Crystal record: Gd2AsP5 (C2/m)

The starting structure is that of SrP3 (C2/m), with Sr replaced by Gd, and the P on one of its sites replaced by As.

Method
VASP relaxed the atoms and the lattice in PBE+U, with PBE PAW potentials (P, As, Gd), a 520 eV cutoff, Gaussian smearing of 0.1 eV, U = 6 eV on Gd f and 4×4×4 k-points along the computed cell's own vectors. The spins are collinear and spin–orbit coupling is left out, so no moment has an orbital part. An atom's moment is the part within a sphere round it, so the atoms' moments needn't add up to the cell's. In a test, a search of spin orders like the one below ended with antiparallel spins for three in four known antiferromagnets, and with parallel ones for seven in eight ferromagnets.

Computing times, on virtual CPUs of a shared server
Method | k-points | Work | Runs | Total CPU time
PBE+U (VASP) | 4×4×4 | 1 cell of 16 atoms, relaxed | 7 | 10 h
A total includes any relaxation, mostly from another method's geometry, and further runs for band edges, spin states, other properties or references, whose cells and meshes can differ.

The PBE+U formation energy is against the pure elements, each relaxed by the same method, and has no fitted corrections. In a test on known compounds, such values lay typically 0.05 eV per atom from measured enthalpies, and over 0.18 in one case of ten. It doesn't show whether the crystal is stable against other compounds.

Structure
The crystal is monoclinic, C2/m (No. 12), with a = 11.001 Å, b = 7.472 Å, c = 7.977 Å, β = 104.2°. These and the sites are of the conventional cell, and the computed one has 16 atoms.

Element | Site | Position | Spin moment in PBE+U (μB)
P | 8j | 0.1027, 0.2490, 0.0130 | −0.02
P | 8j | 0.1477, 0.2170, 0.4927 | −0.02
P | 4i | 0.6836, 0, 0.1352 | −0.01
As | 4i | 0.5628, 0, 0.3687 | 0.00
Gd | 4i | 0.0480, 0, 0.7330 | 6.91
Gd | 4i | 0.2848, 0, 0.2357 | 6.91

Results
Net spin moment of the 16-atom cell: PBE+U gives 28.57 μB
Formation energy: PBE+U gives −0.632 eV/atom
Volume: PBE+U gives 19.87 Å³ per atom

In PBE+U the state given has parallel spins, and no gap or one of under 0.1 eV. Its spins started with sizes of 7 μB on Gd. The crystal was first relaxed from a start with parallel spins, and two other patterns of signs were then tried at that geometry. The first state is the one given. The nearest other had antiparallel spins that don't cancel, with a net moment of 14.35 μB for this cell, and lay 1 meV per atom of Gd above it. So small a difference leaves the true order open. The relaxation kept the symmetry of the atoms and their starting spins. Any distortions of under 0.02 Å were then averaged out.